Crystal record: SnMoSSe3 (Pm)

The starting structure is that of SnSe2 (P-3m1), with 1/2 of the Sn replaced by Mo and 1/4 of the Se replaced by S in one ordered arrangement.

How was it computed?
The geometry is from r2SCAN+rVV10 (our DFT code, 500 eV cutoff) under symmetry constraints. Single-point runs followed with the hybrid HSE06 (our DFT code). Values from rVV10 (our DFT code) follow a separate relaxation.

Computing times, on virtual CPUs of a shared AMD EPYC server
Method | k-points | One run
r2SCAN+rVV10 (our DFT code) | 6×10×5 | 2.3 min on 1 CPU
r2SCAN+rVV10 (VASP) | 6×10×5 | not given
rVV10 (our DFT code) | 6×10×5 | 87 s on 1 CPU
MS-PBEl (VASP) | 6×10×5 | not given
r2SCAN+SOC (VASP) | 6×10×5 | not given
r2SCAN+rVV10 (VASP, second run) | 6×10×5 | not given
HSE06 (our DFT code) | 5×8×4 | 4.3 min on 2 CPUs
One run is the wall time to compute the 6-atom cell from scratch, at fixed geometry with those k-points, plus any analysis of its bands, orbitals and charges, which differs between methods.

A machine-learned potential finds that this structure, once disturbed, distorts and gains at least 34 meV per atom. The formation energy's elemental references include the S8 molecule. HSE06 tends to make a metal's bands too wide and its moments too large, so a GGA is often nearer to measurement. The density of states is a broadened average over interpolated bands, and can be 20% or more from the value at the Fermi level itself. A review of the runs doubts the density of states, as the average over energy may be far from the value at the Fermi level itself, and can even change the other way.

Where are the atoms?
Monoclinic, Pm (No. 6), with a = 5.868 Å, b = 3.577 Å, c = 6.739 Å, β = 91.6°
S 1b (0.765, 1/2, 0.192)
Se 1b (0.259, 1/2, 0.799), 1a (0.740, 0, 0.663), 1a (0.246, 0, 0.358)
Mo 1b (0.961, 1/2, 0.486)
Sn 1a (0.028, 0, 0.002)

What does the calculation predict?
Property | r2SCAN+rVV10 | HSE06 | rVV10
Formation energy (eV/atom) | −0.441 | n/a | −0.361
Volume per atom (Å³) | 23.57 | n/a | 24.51
Density of states at E_F (states/eV per atom) | 0.31 | 0.20 | 0.34

It has no band gap in r2SCAN+rVV10, and the states at the Fermi level are mainly Mo d and Se p. It has none in HSE06 either.